Relaxed structures: Pd7InSb2As2

Films of Pd7InSb2As2 were cut with (001) or (100) faces. Each has the bulk's composition, and bare surfaces. Indices refer to the conventional cell of the ordered crystal (C2/m). On the tetragonal axes of the simpler crystal in which As and Sb aren't told apart, (001) is of the type {001} and (100) is of the type {112}. The in-plane lattice was held at the bulk's, and all atoms relaxed.

Pd7InSb2As2 (C2/m), relaxed in r2SCAN+D3(BJ)-ATM:
{"group": "C2/m", "cell": {"a": 5.509, "b": 5.507, "c": 15.386, "beta": 100.3}, "sites": [["As", "4i", 0.1172, 0, 0.2349], ["In", "2b", 0, 0.5, 0], ["Pd", "2a", 0, 0, 0], ["Pd", "4i", 0.198, 0, 0.3967], ["Pd", "8j", 0.1806, 0.2501, 0.8615], ["Sb", "4i", 0.2133, 0.5, 0.4272]]}

The (001) surface of Pd7InSb2As2 (C2/m), 15.1 Å film, relaxed in r2SCAN:
12
Lattice="3.9102 0.0012 0 0.0004 3.9102 0 0 0 25.9384" pbc="T T F"
Sb 3.894 3.895 6.455
Pd 1.939 1.939 6.98
As 1.939 1.939 9.389
Pd 3.894 1.94 10.865
Pd 1.939 3.895 10.865
Pd 1.939 1.939 12.969
In 3.894 3.895 12.969
Pd 3.894 1.94 15.073
Pd 1.939 3.895 15.073
As 1.939 1.939 16.549
Pd 1.939 1.939 18.959
Sb 3.894 3.895 19.484

The (001) surface of Pd7InSb2As2 (C2/m), 15.1 Å film, relaxed in PBEsol:
12
Lattice="3.8766 0.001 0 0.0002 3.8766 0 0 0 25.9384" pbc="T T F"
Sb 3.861 3.862 6.512
Pd 1.922 1.923 6.998
As 1.922 1.923 9.399
Pd 3.861 1.923 10.878
Pd 1.922 3.861 10.878
Pd 1.922 1.923 12.969
In 3.861 3.862 12.969
Pd 3.861 1.923 15.06
Pd 1.922 3.861 15.06
As 1.922 1.923 16.539
Pd 1.922 1.923 18.941
Sb 3.861 3.862 19.426

The (100) surface of Pd7InSb2As2 (C2/m), 8.1 Å film, relaxed in r2SCAN:
36
Lattice="15.4478 0 0 0 5.5287 0 0 0 20.6929" pbc="T T F"
Pd 13.879 1.357 6.558
As 3.066 2.764 6.592
Pd 13.879 4.172 6.558
Sb 4.851 0 7.103
In 0.639 0 7.508
Pd 0.703 2.764 7.469
Pd 5.28 2.764 7.931
As 12.525 2.764 8.018
Pd 2.878 1.367 8.615
Pd 2.878 4.162 8.615
Pd 10.14 2.764 8.846
Sb 9.585 0 9.033
Pd 6.824 0 9.127
Pd 14.214 1.395 9.224
Sb 7.507 2.764 9.204
Pd 14.214 4.133 9.224
As 4.467 0 10.001
Pd 0.973 0 10.346
In 0.973 2.764 10.346
As 12.926 0 10.692
Pd 3.179 1.395 11.469
Sb 9.886 2.764 11.489
Pd 3.179 4.133 11.469
Pd 10.569 0 11.566
Sb 7.808 0 11.66
Pd 7.253 2.764 11.847
Pd 14.515 1.367 12.078
Pd 14.515 4.162 12.078
As 4.868 2.764 12.675
Pd 12.113 2.764 12.762
In 1.306 0 13.185
Pd 1.242 2.764 13.224
Sb 12.542 0 13.59
Pd 3.514 1.357 14.135
As 14.327 2.764 14.101
Pd 3.514 4.172 14.135

The (100) surface of Pd7InSb2As2 (C2/m), 8.1 Å film, relaxed in PBEsol:
36
Lattice="15.3667 0 0 0 5.4815 0 0 0 20.6929" pbc="T T F"
Pd 13.822 1.345 6.578
As 3.061 2.741 6.628
Pd 13.822 4.136 6.578
Sb 4.807 0 7.116
In 0.659 0 7.523
Pd 0.701 2.741 7.49
Pd 5.245 2.741 7.985
As 12.459 2.741 8.028
Pd 2.867 1.357 8.654
Pd 2.867 4.125 8.654
Pd 10.109 2.741 8.854
Pd 6.784 0 9.1
Sb 9.555 0 9.058
Pd 14.148 1.382 9.22
Sb 7.482 2.741 9.203
Pd 14.148 4.1 9.22
As 4.466 0 10.025
Pd 0.968 0 10.346
In 0.968 2.741 10.346
As 12.835 0 10.668
Pd 3.154 1.382 11.473
Sb 9.82 2.741 11.49
Pd 3.154 4.1 11.473
Sb 7.747 0 11.635
Pd 10.518 0 11.593
Pd 7.192 2.741 11.839
Pd 14.435 1.357 12.039
Pd 14.435 4.125 12.039
As 4.843 2.741 12.665
Pd 12.056 2.741 12.708
In 1.276 0 13.17
Pd 1.234 2.741 13.203
Sb 12.495 0 13.577
Pd 3.48 1.345 14.115
As 14.241 2.741 14.065
Pd 3.48 4.136 14.115

The (100) surface of Pd7InSb2As2 (C2/m), 8.1 Å film, relaxed in r2SCAN+D3(BJ)-ATM:
36
Lattice="15.3821 0 0 0 5.5083 0 0 0 20.6929" pbc="T T F"
Pd 13.815 1.35 6.562
As 3.054 2.754 6.599
Pd 13.815 4.158 6.562
Sb 4.83 0 7.105
In 0.643 0 7.509
Pd 0.697 2.754 7.479
Pd 5.26 2.754 7.944
As 12.466 2.754 8.024
Pd 2.867 1.363 8.627
Pd 2.867 4.145 8.627
Pd 10.101 2.754 8.843
Sb 9.556 0 9.03
Pd 6.801 0 9.127
Pd 14.152 1.39 9.224
Sb 7.478 2.754 9.211
Pd 14.152 4.119 9.224
As 4.458 0 10.006
Pd 0.968 0 10.346
In 0.968 2.754 10.346
As 12.861 0 10.687
Pd 3.167 1.39 11.468
Sb 9.841 2.754 11.482
Pd 3.167 4.119 11.468
Pd 10.518 0 11.566
Sb 7.763 0 11.662
Pd 7.218 2.754 11.85
Pd 14.452 1.363 12.065
Pd 14.452 4.145 12.065
As 4.853 2.754 12.669
Pd 12.059 2.754 12.749
In 1.294 0 13.184
Pd 1.24 2.754 13.214
Sb 12.489 0 13.587
Pd 3.504 1.35 14.13
As 14.266 2.754 14.094
Pd 3.504 4.158 14.13
